Relaxed structures: CaMoO4

In CaMoO4, every Mo atom was replaced by Se or W. Each began in the structure of CaMoO4, and the atoms and the lattice relaxed within its symmetry.

CaMoO4 (I41/a), relaxed in LDA (SIESTA):
{"group": "I4_1/a", "origin": 2, "cell": {"a": 5.142, "c": 11.085}, "sites": [["Ca", "4b", 0, 0.25, 0.625], ["Mo", "4a", 0, 0.25, 0.125], ["O", "16f", 0.1587, 0.4935, 0.2126]]}

CaSeO4 (I41/a), relaxed in PBEsol (our DFT code):
{"group": "I4_1/a", "origin": 2, "cell": {"a": 5.043, "c": 11.586}, "sites": [["Ca", "4b", 0, 0.25, 0.625], ["O", "16f", 0.1346, 0.4925, 0.2021], ["Se", "4a", 0, 0.25, 0.125]]}

CaSeO4 (I41/a), held on the lattice of CaMoO4, relaxed in r2SCAN (our DFT code):
{"group": "I4_1/a", "origin": 2, "cell": {"a": 5.226, "c": 11.382}, "sites": [["Ca", "4b", 0, 0.25, 0.625], ["O", "16f", 0.1248, 0.4867, 0.2027], ["Se", "4a", 0, 0.25, 0.125]]}
